Relaxed structures: GaAl4BN6

In GaAl4BN6 at 3 GPa, every Ga atom was replaced by Sc or In. Each began in the structure of GaAl4BN6, and the atoms and the lattice relaxed at 3 GPa within its symmetry.

ScAl4BN6 (Cm), at 3 GPa, relaxed in PBE (VASP):
{"group": "Cm", "cell": {"a": 11.219, "b": 3.129, "c": 7.24, "beta": 102.61}, "sites": [["Al", "2a", 0.1054, 0, 0.21], ["Al", "2a", 0.2347, 0.5, 0.9481], ["Al", "2a", 0.275, 0.5, 0.5531], ["Al", "2a", 0.3824, 0, 0.2643], ["B", "2a", 0.4643, 0, 0.9056], ["N", "2a", 0.0076, 0.5, 0.1249], ["N", "2a", 0.0703, 0.5, 0.8085], ["N", "2a", 0.1799, 0, 0.4797], ["N", "2a", 0.2374, 0, 0.0883], ["N", "2a", 0.3704, 0.5, 0.8206], ["N", "2a", 0.3934, 0.5, 0.4059], ["Sc", "2a", 0.0392, 0, 0.6312]]}

InAl4BN6 (Cm), at 3 GPa, relaxed in PBE (VASP):
{"group": "Cm", "cell": {"a": 11.403, "b": 3.111, "c": 7.363, "beta": 105.05}, "sites": [["Al", "2a", 0.1062, 0, 0.2053], ["Al", "2a", 0.2283, 0.5, 0.9501], ["Al", "2a", 0.2841, 0.5, 0.556], ["Al", "2a", 0.3845, 0, 0.2635], ["B", "2a", 0.4545, 0, 0.9054], ["In", "2a", 0.054, 0, 0.6225], ["N", "2a", 0.0055, 0.5, 0.1262], ["N", "2a", 0.0613, 0.5, 0.8141], ["N", "2a", 0.1898, 0, 0.4719], ["N", "2a", 0.2356, 0, 0.0909], ["N", "2a", 0.3616, 0.5, 0.8283], ["N", "2a", 0.3946, 0.5, 0.4058]]}
